Relaxed structures: GeSSe

Biaxial strain was applied to a sheet of GeSSe in its plane. Positive strain is tensile. Only the atoms relaxed in the strained cells.

A sheet of GeSSe, -1.5% biaxial strain in its plane, relaxed in PBEsol (GPAW) (doubtful: the k-mesh, or the interpolation on it, may be too coarse):
3
Lattice="3.4304 0 0 -1.7152 2.9708 0 0 0 15.9087" pbc="T T F"
Se 0 0 6.462
Ge 1.715 0.99 8.049
S 0 1.981 9.423

A sheet of GeSSe, +1.5% biaxial strain in its plane, relaxed in PBEsol (GPAW):
3
Lattice="3.5349 0 0 -1.7675 3.0613 0 0 0 15.9087" pbc="T T F"
Se 0 0 6.521
Ge 1.767 1.02 8.026
S 0 2.041 9.388

A sheet of GeSSe, +3% biaxial strain in its plane, relaxed in PBEsol (GPAW):
3
Lattice="3.5872 0 0 -1.7936 3.1066 0 0 0 15.9087" pbc="T T F"
Se 0 0 6.535
Ge 1.794 1.036 8.025
S 0 2.071 9.374
